Trigonal Al4AsBi3 from first principles

Al4AsBi3 was derived from Ga4AsBi3 (R3m) by replacing Ga by Al.

Method
We optimised the atoms and lattice with plane-wave r2SCAN in our DFT code, keeping the symmetry. For comparison we relaxed it with PBEsol (our DFT code), the machine-learned potential SevenNet-l3i5 and optPBE-vdW (VASP).

Computing times, on virtual CPUs of a shared AMD EPYC server
Method | k-points | One run
r2SCAN (our DFT code) | 10×10×10 | 3.7 min on 1 CPU
PBEsol (our DFT code) | 10×10×10 | 2.3 min on 1 CPU
optPBE-vdW (VASP) | 10×10×10 | not given
r2SCAN+SOC (our DFT code) | 10×10×10 | 2.2 min on 4 CPUs
HSE06 (our DFT code) | 8×8×8 | 2.2 min on 16 CPUs
SevenNet-l3i5 | n/a | under 1 s on 1 CPU
One run is the wall time to compute the 8-atom cell from scratch, at fixed geometry with those k-points, plus any analysis of its bands, orbitals and charges, which differs between methods.

optPBE-vdW is a nonlocal van der Waals functional whose exchange was fitted to molecular dimers. The density of states is a broadened average over interpolated bands, and can be 20% or more from the value at the Fermi level itself.

Structure
The crystal is trigonal (R3m). Its primitive cell in extended XYZ format, in Å:
8
Lattice="-4.3782 0 0 2.1891 -3.7916 0 2.1891 1.2639 14.3339" pbc="T T T"
Al 0 0 0.022
Al 0 -2.528 3.747
Al 2.189 -1.264 7.472
Al 0 0 11.201
As 0 0 13.673
Bi 0 -2.528 6.493
Bi 2.189 -1.264 10.214
Bi 0 0 2.77

Properties
Formation energy (eV/atom): r2SCAN gives −0.107, PBEsol gives 0.018, SevenNet-l3i5 gives −0.023, optPBE-vdW gives −0.091
Volume per atom (Å³): r2SCAN gives 29.74, PBEsol gives 29.55, SevenNet-l3i5 gives 31.01, optPBE-vdW gives 30.89
Bulk modulus (GPa): PBEsol gives 48, SevenNet-l3i5 gives 41
Density of states at E_F (states/eV per atom): r2SCAN gives 0.02, PBEsol gives 0.04, optPBE-vdW gives 0.04
Shear modulus (GPa): PBEsol gives 25, SevenNet-l3i5 gives 12
Debye temperature from elasticity (K): PBEsol gives 224, SevenNet-l3i5 gives 158
Highest phonon at Γ (cm⁻¹): r2SCAN gives 347, PBEsol gives 340, SevenNet-l3i5 gives 275

It has no band gap in r2SCAN, and the states at the Fermi level are mainly Bi p.

Stability
At 0 K, r2SCAN finds no imaginary vibration at the zone centre.